Relaxed structures: MoW3Te8

The amount of As in MoW3Te8 was varied, by putting it in place of one Te atom (site 1 of 8) in cells of 24 and 12 atoms. In each cell the atoms and the lattice relaxed.

As substituting for Te (site 1 of 8) in MoW3Te8 (Pm), 6.25% As, relaxed in PBE+D3(BJ) (VASP):
24
Lattice="0 -6.9567 0 6.2763 3.4784 0.2901 0.0757 -3.4784 13.2956" pbc="T T T"
W 1.066 -6.156 0.092
W 1.066 -2.54 0.092
Te 3.473 -2.596 1.529
Te 3.473 0.857 1.529
Te 0.372 -4.348 2.011
Te 0.33 -0.87 2.095
Te 3.778 -4.348 4.752
Te 3.784 -0.87 4.769
Te 0.621 -6.093 5.275
Te 0.621 -2.603 5.275
W 4.353 -6.076 6.759
W 4.353 -2.62 6.759
Mo 2.096 -4.348 6.879
Mo 2.108 -0.87 6.909
Te 5.836 -0.87 8.344
Te 5.842 -4.348 8.357
Te 2.68 -6.061 8.9
Te 2.68 -2.635 8.9
Te 5.896 -6.093 11.425
Te 5.896 -2.603 11.425
Te 2.748 -7.826 11.967
As 2.787 -4.348 12.24
W 5.184 -4.348 13.356
W 5.182 -0.87 13.388

As substituting for Te (site 1 of 8) in MoW3Te8 (Pm), 12.5% As, relaxed in PBE+D3(BJ) (VASP):
12
Lattice="0 -3.4561 0 -6.2816 0 -0.2752 -0.0369 0 -13.1018" pbc="T T T"
Te -2.851 -2.592 -11.918
Te -5.954 -0.864 -11.367
Te -2.561 -0.864 -8.705
Te -5.72 -2.592 -8.172
W -1.988 -2.592 -6.702
Mo -4.229 -0.864 -6.56
Te -0.483 -0.864 -5.135
Te -3.642 -2.592 -4.531
Te -0.485 -2.592 -2.181
As -3.579 -0.864 -1.414
W -5.203 -2.592 -0.233
W -1.179 -0.864 -0.242
